Relaxed structures: CuScO2

Superlattices of CuScO2 and CuGaO2 were built with (0001) interfaces. Each has n planes of Sc and then n of Ga, and n was varied. Each stands free: its atoms and lattice relaxed, so the two kinds of layer share one in-plane lattice. The two pure crystals are given unstrained, in the same structure.

Cu2ScGaO4 (P-3m1), 1 + 1 superlattice, relaxed in PBEsol (VASP):
{"group": "P-3m1", "cell": {"a": 3.092, "c": 11.391}, "sites": [["Cu", "2d", "1/3", "2/3", 0.7533], ["Ga", "1a", 0, 0, 0], ["O", "2d", "1/3", "2/3", 0.5935], ["O", "2d", "1/3", "2/3", 0.9148], ["Sc", "1b", 0, 0, 0.5]]}
